Crystal record: In3GaTeSe2S (P1)

This crystal was built from In4TeSe2S (Pm; itself made from InSe by substitution) by replacing 25% of the In by Ga in an ordered pattern, then rearranging the Ga and In atoms into a pattern of space group P1.

Method
We optimised the atoms and lattice with plane-wave HSE06+D3 in VASP. For comparison we relaxed it with r2SCAN+D3(BJ) (VASP).

Computing times, on virtual CPUs of a shared Intel Xeon server
Method | k-points | One run
HSE06+D3 (VASP) | 2×2×2 | 7 min on 16 CPUs
r2SCAN+D3(BJ) (VASP) | 4×4×4 | 3.8 min on 12 CPUs
One run is the wall time to compute the 16-atom cell from scratch, at fixed geometry with those k-points, plus any analysis of its bands, orbitals and charges, which differs between methods. Semilocal runs correct the energies, forces and stresses of HSE06+D3 (VASP) for a coarse k-mesh, and a single run's time leaves them out.

Spin-orbit coupling is left out of the properties listed below, though the crystal holds Te. The formation energy's elemental references include the S8 molecule. HSE06+D3 (VASP): In tests on layered crystals, this functional mostly had a layer's own lattice within 1%, but put the layers 2 to 3% too far apart. The HSE06+D3 k-mesh is coarse, which can put its gap about 0.05 eV off.

Structure
The crystal is triclinic (P1). Its primitive cell in POSCAR format:
In3GaTeSe2S
1.0
-6.9005 4.0092 0.0024
6.8901 3.9914 0.0029
2.3034 -4.0089 -8.6287
S Se Ga In Te
2 4 2 6 2
Direct
0.3846 0.1926 0.5509
0.8599 0.6785 0.5628
0.2473 0.8752 0.1295
0.7664 0.3832 0.1409
0.7654 0.8849 0.1392
0.2436 0.3717 0.1251
0.7788 0.8773 0.6689
0.7703 0.3947 0.6707
0.2966 0.3918 0.6774
0.979 0.9885 0.9752
0.5017 0.5016 0.9975
0.2822 0.8958 0.6731
0.9807 0.4931 0.977
0.4971 0.0007 0.9953
0.8376 0.1681 0.5221
0.347 0.6715 0.502

Properties
Band gap (eV): HSE06+D3 gives 1.28, r2SCAN+D3(BJ) gives 0.86
Formation energy (eV/atom): r2SCAN+D3(BJ) gives −0.609
Volume per atom (Å³): HSE06+D3 gives 29.74, r2SCAN+D3(BJ) gives 29.29
Harmonic-mean electron mass (m_e): r2SCAN+D3(BJ) gives 0.179

In HSE06+D3 the gap is direct in this ordered cell. Rev-vdW-DF2 in the program VASP disagrees on the band gap, giving 0.28 eV.

Stability
In HSE06+D3 another ordering, of space group Pm, lies 9 meV/atom lower.